Monoclinic Ca2Au2Ag3 from first principles

The starting structure is a calculated one from the Alexandria database (agm003310482).

How was it computed?
VASP relaxed the cell in r2SCAN, with PBE PAW potentials (Ca_sv, Ag, Au), a 500 eV cutoff, Gaussian smearing of 0.1 eV. A copy was also relaxed with PBEsol (GPAW), the machine-learned potential PET-MAD-S 1.6 and BEEF-vdW (VASP).

Computing times, on virtual CPUs of a shared Intel Xeon server
Method | k-points | One run
r2SCAN (VASP) | 9×9×5 | not given
r2SCAN (GPAW) | 9×9×5 | 4.7 min on 8 CPUs
PBEsol (GPAW) | 9×9×5 | 97 s on 8 CPUs
BEEF-vdW (VASP) | 9×9×5 | not given
PET-MAD-S 1.6 | n/a | under 1 s on 1 CPU
One run is the wall time to compute the 7-atom cell from scratch, at fixed geometry with those k-points, plus any analysis of its bands, orbitals and charges, which differs between methods.

BEEF-vdW is a GGA with nonlocal correlation for dispersion forces, fitted with surface chemistry in mind. The density of states is a broadened average over interpolated bands, and can be 20% or more from the value at the Fermi level itself.

Where are the atoms?
The crystal is monoclinic (C2/m). Its primitive cell in extended XYZ format, in Å:
7
Lattice="5.0784 -2.238 -0.0046 5.0784 2.238 -0.0046 -2.3868 0 6.7053" pbc="T T T"
Ca 3.136 0 1.538
Ca 4.634 0 5.158
Ag 0 0 0
Ag 0.139 0 2.895
Ag 7.631 0 3.801
Au 1.611 0 5.305
Au 6.159 0 1.391

What does the calculation predict?
Method | Formation energy (eV/atom) | Volume per atom (Å³) | Bulk modulus (GPa) | Density of states at E_F (states/eV per atom)
r2SCAN | −0.481 | 21.77 | n/a | 0.28
PBEsol | −0.443 | 21.11 | n/a | 0.30
PET-MAD-S 1.6 | −0.449 | 21.72 | 63 | n/a
BEEF-vdW | −0.464 | 23.25 | n/a | 0.31

It has no band gap in r2SCAN.

What is known of its stability?
At 0 K, PET-MAD-S 1.6 finds no imaginary vibration in a supercell of 56 atoms.